Relaxed structures: TiNbO4

Films of TiNbO4 with (100) faces were cut to different thicknesses. Each has the bulk's composition, and bare surfaces. Indices refer to the conventional cell of the ordered crystal (Cmmm). On the tetragonal axes of the simpler crystal in which Ti and Nb aren't told apart, (100) is of the type {110}. The in-plane lattice was held at the bulk's, and all atoms relaxed.

The (100) surface of TiNbO4 (Cmmm), 6.6 Å film, relaxed in PBEsol (VASP):
12
Lattice="2.9564 0 0 0 6.7544 0 0 0 18.9157" pbc="T T F"
O 0 3.377 6.344
Ti 1.478 3.377 7.389
O 1.478 1.35 7.653
O 1.478 5.405 7.653
Nb 0 0 8.134
O 0 3.377 8.947
O 0 0 9.968
Nb 0 3.377 10.782
O 1.478 2.028 11.262
O 1.478 4.727 11.262
Ti 1.478 0 11.526
O 0 0 12.571

The (100) surface of TiNbO4 (Cmmm), 9.9 Å film, relaxed in PBEsol (VASP):
18
Lattice="2.9564 0 0 0 6.7544 0 0 0 22.2258" pbc="T T F"
O 0 3.377 6.554
O 1.478 1.312 7.487
O 1.478 5.442 7.487
Ti 1.478 3.377 7.611
Nb 0 0 7.902
O 0 3.377 9.123
O 0 0 9.747
Ti 1.478 0 11.113
O 1.478 1.939 11.113
Nb 0 3.377 11.113
O 1.478 4.816 11.113
O 0 0 12.479
O 0 3.377 13.103
Nb 0 0 14.323
Ti 1.478 3.377 14.615
O 1.478 1.312 14.738
O 1.478 5.442 14.738
O 0 3.377 15.672

The (100) surface of TiNbO4 (Cmmm), 13.2 Å film, relaxed in PBEsol (VASP):
24
Lattice="2.9564 0 0 0 6.7544 0 0 0 25.5359" pbc="T T F"
O 0 3.377 6.373
Ti 1.478 3.377 7.421
O 1.478 1.322 7.546
O 1.478 5.432 7.546
Nb 0 0 8.021
O 0 3.377 8.958
O 0 0 9.869
Nb 0 3.377 10.841
O 1.478 1.965 11.061
O 1.478 4.79 11.061
Ti 1.478 0 11.332
O 0 0 12.495
O 0 3.377 13.041
Ti 1.478 3.377 14.204
O 1.478 1.413 14.475
O 1.478 5.342 14.475
Nb 0 0 14.695
O 0 3.377 15.667
O 0 0 16.578
Nb 0 3.377 17.515
O 1.478 2.055 17.99
O 1.478 4.7 17.99
Ti 1.478 0 18.115
O 0 0 19.163
